Relaxed structures: CdZnSe2

Superlattices of CdZnSe2 and CdZnS2 were built with (001) interfaces. Each has n planes of Se and then n of S, and n was varied. Each stands free: its atoms and lattice relaxed, so the two kinds of layer share one in-plane lattice. The two pure crystals are given unstrained, in the same structure.

CdZnSeS (Pmm2), 1 + 1 superlattice, relaxed in PBE:
{"group": "Pmm2", "cell": {"a": 4.072, "b": 4.121, "c": 5.88}, "sites": [["Cd", "1d", 0.5, 0.5, 0.5134], ["S", "1c", 0.5, 0, 0.7729], ["Se", "1b", 0, 0.5, 0.2249], ["Zn", "1a", 0, 0, 0.9887]]}

CdZnSeS (P-4m2), 2 + 2 superlattice, relaxed in PBE:
{"group": "P-4m2", "cell": {"a": 4.099, "c": 11.749}, "sites": [["Cd", "1b", 0.5, 0.5, 0], ["Cd", "1c", 0.5, 0.5, 0.5], ["S", "2g", 0, 0.5, 0.8693], ["Se", "2g", 0, 0.5, 0.3567], ["Zn", "2e", 0, 0, 0.2374]]}

CdZnSeS (Pmm2), 3 + 3 superlattice, relaxed in PBE:
{"group": "Pmm2", "cell": {"a": 4.091, "b": 4.108, "c": 17.614}, "sites": [["Cd", "1d", 0.5, 0.5, 0.1623], ["Cd", "1d", 0.5, 0.5, 0.5133], ["Cd", "1d", 0.5, 0.5, 0.8289], ["S", "1b", 0, 0.5, 0.7417], ["S", "1c", 0.5, 0, 0.6001], ["S", "1c", 0.5, 0, 0.9158], ["Se", "1b", 0, 0.5, 0.0665], ["Se", "1b", 0, 0.5, 0.4173], ["Se", "1c", 0.5, 0, 0.2578], ["Zn", "1a", 0, 0, 0.3379], ["Zn", "1a", 0, 0, 0.6712], ["Zn", "1a", 0, 0, 0.9872]]}

CdZnSeS (P-4m2), 4 + 4 superlattice, relaxed in PBE:
{"group": "P-4m2", "cell": {"a": 4.099, "c": 23.487}, "sites": [["Cd", "2f", 0.5, 0.5, 0.1183], ["Cd", "2f", 0.5, 0.5, 0.3683], ["S", "2g", 0, 0.5, 0.0531], ["S", "2g", 0, 0.5, 0.8164], ["Se", "2g", 0, 0.5, 0.2967], ["Se", "2g", 0, 0.5, 0.5598], ["Zn", "1a", 0, 0, 0], ["Zn", "1d", 0, 0, 0.5], ["Zn", "2e", 0, 0, 0.237]]}
